Crystal record: TiCoRuCu (F-43m)

TiCoRuCu was derived from TiCoPtCu (F-43m) by replacing Pt by Ru.

How was it computed?
r2SCAN: meta-GGA DFT (our DFT code), gave the structure
HSE06: hybrid DFT (our DFT code), relaxed for itself
PBEsol: plane-wave DFT (our DFT code), relaxed for itself

Computing times, on virtual CPUs of a shared AMD EPYC server
Method | k-points | One run
r2SCAN (our DFT code) | 12×12×12 | 64 s on 1 CPU
r2SCAN (VASP) | 12×12×12 | not given
PBEsol (our DFT code) | 12×12×12 | 40 s on 1 CPU
r2SCAN (our DFT code, second run) | 12×12×12 | 51 s on 1 CPU
HSE06 (our DFT code) | 10×10×10 | 75 s on 8 CPUs
RPA@PBEsol (VASP) | n/a | not given
PBEsol+DMFT (w2dynamics) | 18×18×18 | not given
One run is the wall time to compute the 4-atom cell from scratch, at fixed geometry with those k-points, plus any analysis of its bands, orbitals and charges, which differs between methods. The RPA's time for a cell covers about twenty starts of its program, on the primitive cell and several k-meshes, which count as one run. DMFT's k-points and times are for primitive cells, which can have fewer atoms, and one run covers its bands and all the iterations of its loop.

A machine-learned potential finds that this structure, once disturbed, distorts and gains at least 37 meV per atom. r2SCAN tends to overstate a metal's moments. HSE06 tends to make a metal's bands too wide and its moments too large, so a GGA is often nearer to measurement. The density of states is a broadened average over interpolated bands, and can be 20% or more from the value at the Fermi level itself. Bulk TiCoRuCu was computed with parallel spins. At its relaxed geometry under PBEsol, one antiparallel start ends about 25 meV per magnetic atom higher, and no other order was tried. That test may not hold for r2SCAN, which finds much larger moments.

Where are the atoms?
data_TiCoRuCu
_symmetry_space_group_name_H-M 'F-43m'
_symmetry_Int_Tables_number 216
_cell_length_a 5.906
_cell_length_b 5.906
_cell_length_c 5.906
_cell_angle_alpha 90
_cell_angle_beta 90
_cell_angle_gamma 90
loop_
_atom_site_label
_atom_site_fract_x
_atom_site_fract_y
_atom_site_fract_z
Ti1 0 0 0
Co1 0.25 0.25 0.25
Cu1 0 0 0.5
Ru1 0.25 0.25 0.75

What does the calculation predict?
Method | Formation energy (eV/atom) | Spin moment per atom (μB) | Volume per atom (Å³) | Density of states at E_F (states/eV per atom)
r2SCAN | −0.091 | 0.37 | 12.88 | 0.97
HSE06 | −0.183 | 0.45 | 13.43 | 0.34
PBEsol | −0.101 | 0.27 | 12.52 | 1.20

It has no band gap in r2SCAN, and the states at the Fermi level are mainly Co d and Ru d. It has none in HSE06 either. The hybrid HISS in our DFT code has no result, as its electronic state failed the program's own checks. Dynamical mean-field theory (PBEsol+DMFT in w2dynamics; U = 7.3 eV and J = 0.88 eV on Co d; U = 4.7 eV and J = 0.62 eV on Ru d; U = 3.7 eV and J = 0.57 eV on Ti d) describes the paramagnet at 600 K. Such results depend on U and J. The paramagnet is a Fermi liquid. It has a mass enhancement of 1.3 and no large unscreened d moment.

What is known of its stability?
At 0 K, the machine-learned potential MACE-MPA-0 finds no imaginary vibration in a supercell of 32 atoms. The RPA's numerical error is about 5 meV per atom in a crystal with a clear gap and 15 in one without (40 in a magnetic metal), or at times three times that, so it doesn't resolve smaller differences. Its formation energies count from magnetic elements whose own energies can be 0.1 to 0.2 eV per atom off. In RPA@PBEsol (VASP), at the r2SCAN geometry and so with some strain energy, this crystal's formation energy from the elements is −0.071 eV/atom.